Relaxed structures: Pt4Ag

Films of Pt4Ag were cut with (001), (100) or (110) faces. Each has the bulk's composition, and bare surfaces. Indices refer to the conventional cell of the ordered crystal (C2/m). On the cubic axes of the simpler crystal in which Ag and Pt aren't told apart, (001) is of the type {311}, (100) is of the type {211} and (110) is of the type {321}. The in-plane lattice was held at the bulk's, and all atoms relaxed.

The (100) surface of Pt4Ag (C2/m), 12.2 Å film, relaxed in r2SCAN (VASP):
15
Lattice="6.8857 0 0 0 2.7696 0 0 0 24.3182" pbc="T T F"
Pt 6.729 1.385 6.627
Pt 4.594 0 7.278
Ag 2.266 1.385 7.825
Pt 6.868 0 8.997
Pt 4.474 1.385 9.686
Pt 2.273 0 10.506
Pt 6.876 1.385 11.324
Ag 4.525 0 12.159
Pt 2.173 1.385 12.994
Pt 6.776 0 13.812
Pt 4.575 1.385 14.632
Pt 2.181 0 15.321
Ag 6.783 1.385 16.494
Pt 4.455 0 17.04
Pt 2.32 1.385 17.691

The (100) surface of Pt4Ag (C2/m), 12.2 Å film, relaxed in PBEsol (VASP):
15
Lattice="6.8316 0 0 0 2.7546 0 0 0 24.3182" pbc="T T F"
Pt 6.658 1.377 6.683
Pt 4.53 0 7.33
Ag 2.229 1.377 7.896
Pt 6.802 0 9.026
Pt 4.445 1.377 9.716
Pt 2.247 0 10.523
Pt 6.812 1.377 11.342
Ag 4.489 0 12.159
Pt 2.166 1.377 12.976
Pt 6.731 0 13.795
Pt 4.533 1.377 14.602
Pt 2.176 0 15.292
Ag 6.748 1.377 16.422
Pt 4.448 0 16.988
Pt 2.32 1.377 17.635

The (110) surface of Pt4Ag (C2/m), 7.8 Å film, relaxed in r2SCAN (VASP):
15
Lattice="4.8822 -0.0084 0 -1.692 6.1105 0 0 0 20.287" pbc="T T F"
Pt 2.449 4.029 6.767
Pt 0.003 5.262 7.114
Ag 4.092 0.619 7.185
Pt 1.644 1.75 8.005
Pt -0.725 3.039 8.56
Pt 1.626 4.296 9.179
Pt -0.851 5.69 9.592
Ag 3.296 0.825 10.143
Pt 0.869 2.078 10.695
Pt 3.274 3.463 11.108
Pt 0.743 4.729 11.727
Pt -1.626 6.018 12.282
Ag 2.5 1.03 13.102
Pt 0.015 2.506 13.173
Pt 2.451 3.73 13.52

The (110) surface of Pt4Ag (C2/m), 7.8 Å film, relaxed in PBEsol (VASP):
15
Lattice="4.8362 0.0003 0 -1.6653 6.0508 0 0 0 20.287" pbc="T T F"
Pt 2.449 3.992 6.768
Pt 0.031 5.191 7.119
Ag 4.07 0.592 7.257
Pt 1.642 1.732 8.019
Pt -0.718 3.003 8.566
Pt 1.618 4.262 9.18
Pt -0.83 5.627 9.598
Ag 3.266 0.823 10.143
Pt 0.861 2.069 10.689
Pt 3.25 3.434 11.107
Pt 0.749 4.693 11.721
Pt -1.611 5.964 12.268
Ag 2.463 1.053 13.03
Pt 0 2.505 13.168
Pt 2.419 3.704 13.519
